Crystal record: TaWCr2N2 (P4mm)

TaWCr2N2 was modelled from NbWCr2N2 (P4mm; itself made from NbCrN by substitution) by replacing Nb by Ta.

We optimised the atoms and lattice with plane-wave PBE in VASP, keeping the symmetry. For comparison we relaxed it with the machine-learned potential PET-OMat-S.

Computing times, on virtual CPUs of a shared server
Method | k-points | One run
PBE (VASP) | 13×13×5 | 2 min on 1 CPU
r2SCAN (VASP) | 13×13×5 | 4 min on 2 CPUs
PET-OMat-S | n/a | 1.3 s on 1 CPU
One run is the wall time to compute the 6-atom cell from scratch, at fixed geometry with those k-points, plus any analysis of its bands, orbitals and charges, which differs between methods.

The density of states is a broadened average over interpolated bands, and can be 20% or more from the value at the Fermi level itself. The properties listed below are for a state without spin. Of similar compositions that were left so, about one in seven turned out to have a magnetic state that lies lower, so the missing moment may come from the set-up.

Formation energy (eV/atom): PBE gives −0.458, PET-OMat-S gives −0.474
Volume per atom (Å³): PBE gives 11.00, PET-OMat-S gives 11.00
Bulk modulus (GPa): PET-OMat-S gives 305
Density of states at E_F (states/eV per atom): PBE gives 0.39

It has no band gap in PBE, and the states at the Fermi level are mainly Cr d and W d.

At 0 K, PET-OMat-S finds it unstable, with imaginary vibration in a supercell of 24 atoms (down to 70i cm⁻¹).

data_TaWCr2N2
_symmetry_space_group_name_H-M 'P4mm'
_symmetry_Int_Tables_number 99
_cell_length_a 2.997
_cell_length_b 2.997
_cell_length_c 7.347
_cell_angle_alpha 90
_cell_angle_beta 90
_cell_angle_gamma 90
loop_
_atom_site_label
_atom_site_fract_x
_atom_site_fract_y
_atom_site_fract_z
N1 0 0 0.1291
N2 0.5 0.5 0.8662
Cr1 0 0 0.4133
Cr2 0.5 0.5 0.5927
Ta1 0.5 0.5 0.18
W1 0 0 0.8188